Relaxed structures: Cs4CaF5

Films of Cs4CaF5 with (001) faces were cut to different thicknesses. Each has the bulk's composition, and bare surfaces. Indices refer to the conventional cell of the ordered crystal (I4/m). The in-plane lattice was held at the bulk's, and all atoms relaxed.

Cs4CaF5 (I4/m), relaxed in r2SCAN+SOC:
{"group": "I4/m", "cell": {"a": 11.318, "c": 4.507}, "sites": [["Ca", "2a", 0, 0, 0], ["Cs", "8h", 0.0909, 0.2574, 0.5], ["F", "2b", 0, 0, 0.5], ["F", "8h", 0.096, 0.8244, 0]]}

The (001) surface of Cs4CaF5 (I4/m), 4.5 Å film, relaxed in r2SCAN:
20
Lattice="11.3281 0 0 0 11.3281 0 0 0 15.2427" pbc="T T F"
F 0 0 5.871
Cs 8.322 1.312 6.254
Cs 1.312 3.006 6.254
Cs 10.016 8.322 6.254
Cs 3.006 10.016 6.254
F 6.564 3.587 7.234
F 3.587 4.764 7.234
Ca 5.664 5.664 7.222
F 7.742 6.564 7.234
F 4.764 7.742 7.234
Ca 0 0 8.021
F 2.078 0.9 8.008
F 10.428 2.078 8.008
F 0.9 9.251 8.008
F 9.251 10.428 8.008
Cs 4.352 2.658 8.989
Cs 8.67 4.352 8.989
Cs 2.658 6.976 8.989
Cs 6.976 8.67 8.989
F 5.664 5.664 9.371

The (001) surface of Cs4CaF5 (I4/m), 4.5 Å film, relaxed in PBEsol:
20
Lattice="11.1854 0 0 0 11.1854 0 0 0 15.2427" pbc="T T F"
F 0 0 5.867
Cs 8.186 1.27 6.283
Cs 1.27 3 6.283
Cs 9.915 8.186 6.283
Cs 3 9.915 6.283
F 6.507 3.532 7.243
F 3.532 4.678 7.243
Ca 5.593 5.593 7.245
F 7.654 6.507 7.243
F 4.678 7.654 7.243
Ca 0 0 7.998
F 2.061 0.915 7.999
F 10.271 2.061 7.999
F 0.915 9.124 7.999
F 9.124 10.271 7.999
Cs 4.323 2.593 8.96
Cs 8.592 4.323 8.96
Cs 2.593 6.863 8.96
Cs 6.863 8.592 8.96
F 5.593 5.593 9.375

The (001) surface of Cs4CaF5 (I4/m), 4.5 Å film, relaxed in r2SCAN+SOC:
20
Lattice="11.3378 0 0 0 11.3378 0 0 0 15.2427" pbc="T T F"
F 0 0 5.871
Cs 8.329 1.312 6.257
Cs 1.312 3.008 6.257
Cs 10.026 8.329 6.257
Cs 3.008 10.026 6.257
F 6.569 3.591 7.235
F 3.591 4.768 7.235
Ca 5.669 5.669 7.223
F 7.747 6.569 7.235
F 4.768 7.747 7.235
Ca 0 0 8.02
F 2.078 0.9 8.008
F 10.437 2.078 8.008
F 0.9 9.26 8.008
F 9.26 10.437 8.008
Cs 4.357 2.66 8.985
Cs 8.677 4.357 8.985
Cs 2.66 6.981 8.985
Cs 6.981 8.677 8.985
F 5.669 5.669 9.372

The (001) surface of Cs4CaF5 (I4/m), 9.0 Å film, relaxed in r2SCAN:
40
Lattice="11.3281 0 0 0 11.3281 0 0 0 19.7282" pbc="T T F"
F 0 0 6.244
Cs 8.579 1.62 6.205
Cs 1.62 2.749 6.205
Cs 9.708 8.579 6.205
Cs 2.749 9.708 6.205
Ca 5.664 5.664 6.819
F 6.775 3.728 6.982
F 3.728 4.553 6.982
F 7.6 6.775 6.982
F 4.553 7.6 6.982
Ca 0 0 8.455
F 1.996 1.118 8.576
F 10.21 1.996 8.576
F 1.118 9.332 8.576
F 9.332 10.21 8.576
Cs 4.767 2.729 8.961
Cs 8.599 4.767 8.961
F 5.664 5.664 9.024
Cs 2.729 6.561 8.961
Cs 6.561 8.599 8.961
F 0 0 10.704
Cs 8.393 0.897 10.767
Cs 0.897 2.935 10.767
Cs 10.431 8.393 10.767
Cs 2.935 10.431 10.767
F 6.782 3.668 11.152
F 3.668 4.546 11.152
F 7.66 6.782 11.152
F 4.546 7.66 11.152
Ca 5.664 5.664 11.274
F 1.936 1.111 12.746
F 10.217 1.936 12.746
F 1.111 9.392 12.746
F 9.392 10.217 12.746
Ca 0 0 12.909
Cs 4.044 2.915 13.523
Cs 8.413 4.044 13.523
F 5.664 5.664 13.484
Cs 2.915 7.284 13.523
Cs 7.284 8.413 13.523

The (001) surface of Cs4CaF5 (I4/m), 9.0 Å film, relaxed in PBEsol:
40
Lattice="11.1854 0 0 0 11.1854 0 0 0 19.7282" pbc="T T F"
Cs 8.464 1.592 6.226
Cs 1.592 2.721 6.226
Cs 9.593 8.464 6.226
Cs 2.721 9.593 6.226
F 0 0 6.274
Ca 5.593 5.593 6.816
F 6.71 3.674 6.968
F 3.674 4.475 6.968
F 7.511 6.71 6.968
F 4.475 7.511 6.968
Ca 0 0 8.476
F 1.952 1.178 8.603
F 10.007 1.952 8.603
F 1.178 9.234 8.603
F 9.234 10.007 8.603
Cs 4.724 2.684 8.941
Cs 8.502 4.724 8.941
Cs 2.684 6.462 8.941
Cs 6.462 8.502 8.941
F 5.593 5.593 9.008
F 0 0 10.721
Cs 8.276 0.869 10.788
Cs 0.869 2.909 10.788
Cs 10.316 8.276 10.788
Cs 2.909 10.316 10.788
F 6.771 3.641 11.125
F 3.641 4.414 11.125
F 7.544 6.771 11.125
F 4.414 7.544 11.125
Ca 5.593 5.593 11.253
F 1.919 1.117 12.76
F 10.068 1.919 12.76
F 1.117 9.267 12.76
F 9.267 10.068 12.76
Ca 0 0 12.912
Cs 4 2.871 13.502
Cs 8.314 4 13.502
F 5.593 5.593 13.454
Cs 2.871 7.185 13.502
Cs 7.185 8.314 13.502

The (001) surface of Cs4CaF5 (I4/m), 9.0 Å film, relaxed in r2SCAN+SOC:
40
Lattice="11.3378 0 0 0 11.3378 0 0 0 19.7282" pbc="T T F"
F 0 0 6.241
Cs 8.585 1.624 6.207
Cs 1.624 2.753 6.207
Cs 9.714 8.585 6.207
Cs 2.753 9.714 6.207
Ca 5.669 5.669 6.822
F 6.779 3.732 6.985
F 3.732 4.559 6.985
F 7.606 6.779 6.985
F 4.559 7.606 6.985
Ca 0 0 8.451
F 1.996 1.118 8.574
F 10.22 1.996 8.574
F 1.118 9.342 8.574
F 9.342 10.22 8.574
Cs 4.771 2.734 8.964
Cs 8.604 4.771 8.964
F 5.669 5.669 9.027
Cs 2.734 6.567 8.964
Cs 6.567 8.604 8.964
F 0 0 10.701
Cs 8.402 0.898 10.764
Cs 0.898 2.935 10.764
Cs 10.44 8.402 10.764
Cs 2.935 10.44 10.764
F 6.787 3.673 11.154
F 3.673 4.551 11.154
F 7.665 6.787 11.154
F 4.551 7.665 11.154
Ca 5.669 5.669 11.277
F 1.937 1.11 12.743
F 10.228 1.937 12.743
F 1.11 9.401 12.743
F 9.401 10.228 12.743
Ca 0 0 12.906
Cs 4.045 2.916 13.521
Cs 8.422 4.045 13.521
F 5.669 5.669 13.487
Cs 2.916 7.293 13.521
Cs 7.293 8.422 13.521
